Computed properties of TiVRuSi2 (Pmc21)

This crystal was derived from Ti2RuSi2 (P4/mbm) by replacing 50% of the Ti by V in an ordered pattern.

How was it computed?
Structure relaxed by r2SCAN in the program VASP. Also run on that structure: vdW-DF-cx (VASP). Relaxed separately: PBEsol (GPAW) and the machine-learned potential PET-OMat-S.

Computing times, on virtual CPUs of a shared Intel Xeon server
Method | k-points | One run
r2SCAN (VASP) | 5×5×8 | not given
r2SCAN (GPAW) | 5×5×8 | 2.5 min on 8 CPUs
PBEsol (GPAW) | 5×5×8 | 1.9 min on 4 CPUs
vdW-DF-cx (VASP) | 5×5×8 | not given
PET-OMat-S | n/a | under 1 s on 1 CPU
One run is the wall time to compute the 10-atom cell from scratch, at fixed geometry with those k-points, plus any analysis of its bands, orbitals and charges, which differs between methods.

The density of states is a broadened average over interpolated bands, and can be 20% or more from the value at the Fermi level itself.

Where are the atoms?
The crystal is orthorhombic (Pmc21). Its primitive cell in extended XYZ format, in Å:
10
Lattice="6.1177 0 0 0 0 -6.0979 0 3.734 0" pbc="T T T"
Si 2.137 1.867 -5.265
Si 3.839 1.867 -0.853
Si 0.922 1.867 -2.216
Si 5.338 1.867 -3.902
V 0.998 0 -4.016
V 2.061 0 -0.967
Ti 5.15 0 -2.019
Ti 4.027 0 -5.068
Ru 6.08 1.867 -0.043
Ru 3.096 1.867 -3.092

What is known of its stability?
At 0 K, PET-OMat-S finds no imaginary vibration in a supercell of 80 atoms.

What does the calculation predict?
Formation energy (eV/atom): r2SCAN gives −0.647, PBEsol gives −0.652, PET-OMat-S gives −0.625
Volume per atom (Å³): r2SCAN gives 13.93, PBEsol gives 13.78, PET-OMat-S gives 14.15
Bulk modulus (GPa): PET-OMat-S gives 175
Density of states within 0.4 eV of E_F (states/eV per atom): r2SCAN gives 0.75, PBEsol gives 0.88, vdW-DF-cx gives 0.86

It has no band gap in r2SCAN, and the states at the Fermi level are mainly V d and Ru d.